Crystal record: ScNbB4 (Pmmm)

This crystal was built from ScVB4 (Pmmm; itself made from TiB2 by substitution) by replacing V by Nb.

How was it computed?
GPAW relaxed the cell in PBE, with GPAW's PBE PAW data sets, plane waves to 550 eV, Gaussian smearing of 0.1 eV. A copy was also relaxed with the machine-learned potential MACE-MPA-0.

Computing times, on virtual CPUs of a shared server
Method | k-points | One run
PBE (GPAW) | 12×11×7 | 2.2 min on 2 CPUs
MACE-MPA-0 | n/a | under 1 s on 1 CPU
One run is the wall time to compute the 6-atom cell from scratch, at fixed geometry with those k-points, plus any analysis of its bands, orbitals and charges, which differs between methods.

The density of states is a broadened average over interpolated bands, and can be 20% or more from the value at the Fermi level itself.

Where are the atoms?
Orthorhombic, Pmmm (No. 47), with a = 3.101 Å, b = 3.397 Å, c = 5.386 Å
B 2t (1/2, 1/2, 0.166), 2r (0, 1/2, 0.332)
Sc 1d (1/2, 0, 1/2)
Nb 1a (0, 0, 0)

What is known of its stability?
At 0 K, MACE-MPA-0 finds no imaginary vibration in a supercell of 48 atoms.

What does the calculation predict?
Property | Method and value
Formation energy (eV/atom) | PBE gives −0.911, MACE-MPA-0 gives −0.866
Volume per atom (Å³) | PBE gives 9.46, MACE-MPA-0 gives 9.64
Bulk modulus (GPa) | MACE-MPA-0 gives 244
Density of states at E_F (states/eV per atom) | PBE gives 0.12

It has no band gap in PBE, and the states at the Fermi level are mainly Nb d and Sc d.